Trigonal CaSbSe3 from first principles

CaSbSe3 was derived from MgSbSe3 (R-3; itself made from MgPSe3 by substitution) by replacing Mg by Ca.

Method
We optimised the atoms and lattice with plane-wave PBE+D3(BJ) in VASP, keeping the symmetry. For comparison we relaxed it with the machine-learned potential PET-OMAD-S+D3(BJ).

Computing times, on virtual CPUs of a shared server
Method | k-points | One run
PBE+D3(BJ) (VASP) | 5×5×5 | 4 min on 1 CPU
PET-OMAD-S+D3(BJ) | n/a | under 1 s on 1 CPU
One run is the wall time to compute the 10-atom cell from scratch, at fixed geometry with those k-points, plus any analysis of its bands, orbitals and charges, which differs between methods.

In PBE+D3(BJ), the conduction edge lies off the points of symmetry and was only roughly located, which at times puts the electron mass 10% or more off.

Structure
Trigonal, R-3 (No. 148, hexagonal axes), with a = 6.947 Å, c = 20.687 Å
Ca 6c (0, 0, 0.1696)
Se 18f (0.3432, 0.0238, 0.2610)
Sb 6c (0, 0, 0.4324)

Ca has 6 Se at 2.98 Å.

Stability
At 0 K, PET-OMAD-S+D3(BJ) finds no imaginary vibration in a supercell of 80 atoms.

Properties
Property | Method and value
Band gap (eV) | PBE+D3(BJ) gives 1.20
Formation energy (eV/atom) | PBE+D3(BJ) gives −0.759, PET-OMAD-S+D3(BJ) gives −0.721
Volume per atom (Å³) | PBE+D3(BJ) gives 28.82, PET-OMAD-S+D3(BJ) gives 26.71
Bulk modulus (GPa) | PET-OMAD-S+D3(BJ) gives 30
Harmonic-mean electron mass (m_e) | PBE+D3(BJ) gives 0.611
Harmonic-mean hole mass (m_e) | PBE+D3(BJ) gives 1.12

In PBE+D3(BJ) the gap is indirect; the valence edge is mainly Se p.